Relaxed structures: CdP2

In CdP2, every P atom was replaced by As or Sb. Each began in the structure of CdP2, and the atoms and the lattice relaxed within its symmetry.

CdP2 (Pna21), relaxed in r2SCAN (our DFT code):
{"group": "Pna2_1", "cell": {"a": 9.935, "b": 5.432, "c": 5.2}, "sites": [["Cd", "4a", 0.1523, 0.8989, 0.9994], ["P", "4a", 0.0064, 0.2737, 0.8506], ["P", "4a", 0.12, 0.5588, 0.6538]]}

CdP2 (Pna21), relaxed in rev-vdW-DF2 (CP2K):
{"group": "Pna2_1", "cell": {"a": 10.058, "b": 5.465, "c": 5.227}, "sites": [["Cd", "4a", 0.1544, 0.8981, 0], ["P", "4a", 0.0067, 0.2715, 0.85], ["P", "4a", 0.1192, 0.5592, 0.6537]]}

CdAs2 (Pna21), relaxed in r2SCAN (our DFT code):
{"group": "Pna2_1", "cell": {"a": 10.362, "b": 5.702, "c": 5.58}, "sites": [["As", "4a", 0.006, 0.2585, 0.8452], ["As", "4a", 0.1289, 0.566, 0.6589], ["Cd", "4a", 0.1508, 0.8916, 0.9997]]}

CdAs2 (Pna21), relaxed in rev-vdW-DF2 (CP2K):
{"group": "Pna2_1", "cell": {"a": 10.509, "b": 5.773, "c": 5.657}, "sites": [["As", "4a", 0.0067, 0.2548, 0.8444], ["As", "4a", 0.1299, 0.5674, 0.6587], ["Cd", "4a", 0.1519, 0.8885, 0.0008]]}

CdSb2 (Pna21), relaxed in r2SCAN (our DFT code):
{"group": "Pna2_1", "cell": {"a": 11.204, "b": 6.227, "c": 6.193}, "sites": [["Cd", "4a", 0.1476, 0.894, 0.9981], ["Sb", "4a", 0.0036, 0.2424, 0.8379], ["Sb", "4a", 0.1416, 0.577, 0.6678]]}

CdSb2 (Pna21), relaxed in rev-vdW-DF2 (CP2K):
{"group": "Pna2_1", "cell": {"a": 11.362, "b": 6.303, "c": 6.271}, "sites": [["Cd", "4a", 0.1489, 0.889, 0.9995], ["Sb", "4a", 0.0049, 0.2391, 0.8377], ["Sb", "4a", 0.1421, 0.5773, 0.6665]]}
